Relaxed structures: Mg3ZnO4

In Mg3ZnO4, every Zn atom was replaced by Cd or Hg. Each began in the structure of Mg3ZnO4, and the atoms and the lattice relaxed within its symmetry.

Mg3ZnO4 (C2/m), relaxed in optB88-vdW (VASP):
{"group": "C2/m", "cell": {"a": 9.957, "b": 3.006, "c": 5.2, "beta": 100.09}, "sites": [["Mg", "2d", 0, 0.5, 0.5], ["Mg", "4i", 0.2476, 0.5, 0.2487], ["O", "4i", 0.126, 0, 0.3802], ["O", "4i", 0.129, 0.5, 0.8712], ["Zn", "2a", 0, 0, 0]]}

Mg3ZnO4 (C2/m), relaxed in LDA (CP2K):
{"group": "C2/m", "cell": {"a": 9.86, "b": 2.977, "c": 5.153, "beta": 100.01}, "sites": [["Mg", "2d", 0, 0.5, 0.5], ["Mg", "4i", 0.2476, 0.5, 0.2486], ["O", "4i", 0.1259, 0, 0.379], ["O", "4i", 0.1274, 0.5, 0.8727], ["Zn", "2a", 0, 0, 0]]}

Mg3CdO4 (C2/m), relaxed in r2SCAN (our DFT code):
{"group": "C2/m", "cell": {"a": 10.225, "b": 3.062, "c": 5.358, "beta": 100.15}, "sites": [["Cd", "2a", 0, 0, 0], ["Mg", "2d", 0, 0.5, 0.5], ["Mg", "4i", 0.2489, 0.5, 0.2533], ["O", "4i", 0.1274, 0, 0.3912], ["O", "4i", 0.1382, 0.5, 0.8609]]}

Mg3CdO4 (C2/m), relaxed in LDA (CP2K):
{"group": "C2/m", "cell": {"a": 10.197, "b": 3.052, "c": 5.336, "beta": 100.19}, "sites": [["Cd", "2a", 0, 0, 0], ["Mg", "2d", 0, 0.5, 0.5], ["Mg", "4i", 0.2478, 0.5, 0.2519], ["O", "4i", 0.1276, 0, 0.3911], ["O", "4i", 0.1382, 0.5, 0.8611]]}

Mg3HgO4 (C2/m), relaxed in PBEsol (our DFT code):
{"group": "C2/m", "cell": {"a": 10.387, "b": 3.097, "c": 5.419, "beta": 101.28}, "sites": [["Hg", "2a", 0, 0, 0], ["Mg", "2d", 0, 0.5, 0.5], ["Mg", "4i", 0.2464, 0.5, 0.2504], ["O", "4i", 0.1273, 0, 0.3936], ["O", "4i", 0.1442, 0.5, 0.8506]]}

Mg3HgO4 (C2/m), relaxed in optB88-vdW (VASP):
{"group": "C2/m", "cell": {"a": 10.439, "b": 3.109, "c": 5.472, "beta": 101.04}, "sites": [["Hg", "2a", 0, 0, 0], ["Mg", "2d", 0, 0.5, 0.5], ["Mg", "4i", 0.2467, 0.5, 0.2519], ["O", "4i", 0.1276, 0, 0.3962], ["O", "4i", 0.1455, 0.5, 0.8493]]}

Mg3HgO4 (C2/m), relaxed in LDA (CP2K):
{"group": "C2/m", "cell": {"a": 10.345, "b": 3.08, "c": 5.401, "beta": 101.18}, "sites": [["Hg", "2a", 0, 0, 0], ["Mg", "2d", 0, 0.5, 0.5], ["Mg", "4i", 0.2463, 0.5, 0.2503], ["O", "4i", 0.1276, 0, 0.3937], ["O", "4i", 0.1438, 0.5, 0.851]]}

Mg3CdO4 (C2/m), held on the lattice of Mg3ZnO4, relaxed in r2SCAN (our DFT code):
{"group": "C2/m", "cell": {"a": 9.894, "b": 2.987, "c": 5.168, "beta": 100.06}, "sites": [["Cd", "2a", 0, 0, 0], ["Mg", "2d", 0, 0.5, 0.5], ["Mg", "4i", 0.2468, 0.5, 0.2524], ["O", "4i", 0.1277, 0, 0.3934], ["O", "4i", 0.1394, 0.5, 0.8606]]}

Mg3CdO4 (C2/m), held on the lattice of Mg3ZnO4, relaxed in LDA (CP2K):
{"group": "C2/m", "cell": {"a": 9.86, "b": 2.976, "c": 5.153, "beta": 100.02}, "sites": [["Cd", "2a", 0, 0, 0], ["Mg", "2d", 0, 0.5, 0.5], ["Mg", "4i", 0.2464, 0.5, 0.252], ["O", "4i", 0.1279, 0, 0.3934], ["O", "4i", 0.1394, 0.5, 0.8604]]}
